V10ZnSn7 (P-31m)

The starting structure is that of Hf10CuSn7 (P-31m), with Hf replaced by V, and Cu replaced by Zn.

VASP relaxed the atoms and the lattice in PBE, with PBE PAW potentials (V_pv, Zn, Sn_d), a 520 eV cutoff, Gaussian smearing of 0.1 eV and 4×4×5 k-points along the computed cell's own vectors. The spins are collinear and spin–orbit coupling is left out, so no moment has an orbital part. An atom's moment is the part within a sphere round it, so the atoms' moments needn't add up to the cell's. In a test, such moments on V to Ni lay typically 0.2 to 0.4 μB from measured ordered moments.

Computing times, on virtual CPUs of a shared server
Method | k-points | Work | Runs | Total CPU time
PBE (VASP) | 4×4×5 | 1 cell of 18 atoms, relaxed | 4 | 6.4 h
A total includes any relaxation, mostly from another method's geometry, and further runs for band edges, spin states, other properties or references, whose cells and meshes can differ.

The PBE formation energy is against the pure elements, each relaxed by the same method, and has no fitted corrections. In a test on known compounds, such values lay typically 0.05 eV per atom from measured enthalpies, and over 0.18 in one case of ten.

The crystal is trigonal, P-31m (No. 162), with a = 8.079 Å, c = 5.386 Å. These and the sites are of the conventional cell, and the computed one has 18 atoms.

Element | Site | Position | Spin moment in PBE (μB)
V | 2d | 1/3, 2/3, 1/2 | −0.82
V | 2c | 1/3, 2/3, 0 | 0.08
V | 6k | 0, 0.7161, 0.2582 | 1.01
Zn | 1b | 0, 0, 1/2 | −0.01
Sn | 6k | 0, 0.3821, 0.2473 | −0.02
Sn | 1a | 0, 0, 0 | −0.06

Net spin moment of the 18-atom cell: PBE gives 4.85 μB
Formation energy: PBE gives 0.082 eV/atom
Volume: PBE gives 16.91 Å³ per atom

In PBE the state given has antiparallel spins that don't cancel, and no gap or one of under 0.1 eV. Its spins started with sizes of 2.5 μB on V. The crystal was first relaxed from a start with parallel spins, and two other patterns of signs were then tried at that geometry. Both ended with much the same moments as the first. An order that wasn't tried may lie lower. The relaxation kept the symmetry of the atoms and their starting spins. Any distortions of under 0.02 Å were then averaged out.

As the formation energy is positive, the crystal is unstable against its elements in this method.